Crystal record: Sc2RuIr (P4/mmm)

Sc2RuIr was built from Sc2RuNi (P4/mmm) by replacing Ni by Ir.

The geometry is from r2SCAN (500 eV cutoff) under symmetry constraints. Values from the hybrid HSE06 follow a separate relaxation.

Computing times, on virtual CPUs of a shared AMD EPYC server
Method | k-points | One run
r2SCAN | 12×12×6 | 52 s on 1 CPU
r2SCAN+SOC | 12×12×6 | 80 s on 1 CPU
HSE06 | 10×10×5 | 29 s on 4 CPUs
PBEsol+DMFT (w2dynamics) | 18×18×10 | not given
One run is the wall time to compute the 4-atom cell from scratch, at fixed geometry with those k-points, plus any analysis of its bands, orbitals and charges, which differs between methods. DMFT's k-points and times are for primitive cells, which can have fewer atoms, and one run covers its bands and all the iterations of its loop.

The plasma energy is the unscreened one, from the bands' slopes on the Fermi surface, which was sampled on a fine grid of its own, and not on the k-mesh. It is not the plasmon's energy, which is shifted by transitions between bands. Among metals that have been measured, Drude fits to optical data mostly come within 10% of such values for simple and noble metals. They are up to about 40% lower for transition metals and their compounds, and lower still for strongly correlated ones. The mean over directions is a root mean square. Spin-orbit coupling can matter with Ir: in tests on metals with 5d elements, it lowered the plasma energy by 5% typically and 17% at most. The resistivity is only the part that phonons cause in a perfect, ordered crystal, by the Boltzmann equation with harmonic phonons and no thermal expansion. In tests, half of 74 compounds measured 1.1 to 2 times r2SCAN's value, or 1.2 to 2.1 times PBEsol's, in part from their defects. A quarter measured more, carbides often several times as much, and a few about a third less than was computed. Spin-orbit coupling is left out, and can matter with Ir: in tests with Ta, W, Re, Ir and Pt, leaving it out put the resistivity 4 to 36% low. The mean over directions is the inverse of the mean conductivity, and is near a polycrystal's value. HSE06 tends to make a metal's bands too wide and its moments too large, so a GGA is often nearer to measurement.

The crystal is tetragonal (P4/mmm). Its primitive cell in extended XYZ format, in Å:
4
Lattice="3.1947 0 0 0 3.1947 0 0 0 6.4204" pbc="T T T"
Sc 0 0 1.633
Sc 0 0 4.787
Ir 1.597 1.597 0
Ru 1.597 1.597 3.21

Property | r2SCAN | HSE06
Formation energy (eV/atom) | −0.886 | −1.000
Volume per atom (Å³) | 16.38 | 16.29
Resistivity from phonons at 300 K (mean over directions), in μΩ cm | 3.95 | n/a
Drude plasma energy (mean over directions), in eV | 6.27 | n/a

It has no band gap in r2SCAN. It has none in HSE06 either. Dynamical mean-field theory (PBEsol+DMFT in w2dynamics; U = 4.7 eV and J = 0.62 eV on Ru d) describes the paramagnet at 600 K. Such results depend on U and J. The paramagnet is a Fermi liquid. It has a mass enhancement of 1.0 and no large unscreened d moment.

At 0 K, r2SCAN finds no imaginary vibration in a supercell of 128 atoms.